Relaxed structures: RhCuAl4

Films of RhCuAl4 with (100) faces were cut to different thicknesses. Each has the bulk's composition, and bare surfaces. The in-plane lattice was held at the bulk's, and all atoms relaxed.

The (100) surface of RhCuAl4 (I422), 6.0 Å film, relaxed in PBE (Quantum ESPRESSO):
12
Lattice="6.0298 0 0 0 5.0516 0 0 0 17.9911" pbc="T T F"
Al 5.024 1.589 6.619
Al 1.006 3.462 6.619
Cu 3.015 0 7.32
Rh 3.015 2.526 7.66
Al 1.028 1.235 8.436
Al 5.002 3.816 8.436
Al 4.043 1.29 9.555
Al 1.987 3.761 9.555
Rh 0 0 10.331
Cu 0 2.526 10.671
Al 2.009 0.937 11.372
Al 4.021 4.115 11.372

The (100) surface of RhCuAl4 (I422), 9.0 Å film, relaxed in PBE (Quantum ESPRESSO):
18
Lattice="6.0298 0 0 0 5.0516 0 0 0 21.0054" pbc="T T F"
Al 5.045 1.509 6.684
Al 0.985 3.542 6.684
Cu 3.015 0 7.376
Rh 3.015 2.526 7.619
Al 1.066 1.229 8.517
Al 4.964 3.822 8.517
Al 3.998 1.265 9.556
Al 2.032 3.787 9.556
Rh 0 0 10.503
Cu 0 2.526 10.503
Al 2.032 1.265 11.449
Al 3.998 3.787 11.449
Al 4.964 1.229 12.489
Al 1.066 3.822 12.489
Rh 3.015 2.526 13.386
Cu 3.015 0 13.63
Al 0.985 1.509 14.322
Al 5.045 3.542 14.322
